Relaxed structures: Ru2GeSi

Films of Ru2GeSi with (001) faces were cut to different thicknesses. Each has the bulk's composition, and bare surfaces. The in-plane lattice was held at the bulk's, and all atoms relaxed.

The (001) surface of Ru2GeSi (P21), 9.6 Å film, relaxed in PBE (GPAW):
16
Lattice="4.8074 0 0 0 4.8162 0 0 0 21.7895" pbc="T T F"
Ge 1.494 1.725 6.531
Ru 0.729 4.154 6.85
Ru 3.123 3.037 7.943
Si 4.006 0.76 7.993
Si 0.866 3.166 8.975
Ru 1.82 0.657 9.085
Ru 4.249 1.737 10.289
Ge 3.282 4.029 10.405
Ge 1.688 1.621 11.384
Ru 0.721 4.145 11.5
Ru 3.15 3.065 12.704
Si 4.104 0.758 12.814
Ru 1.847 0.629 13.846
Si 0.963 3.168 13.796
Ru 4.241 1.745 14.94
Ge 3.476 4.133 15.259
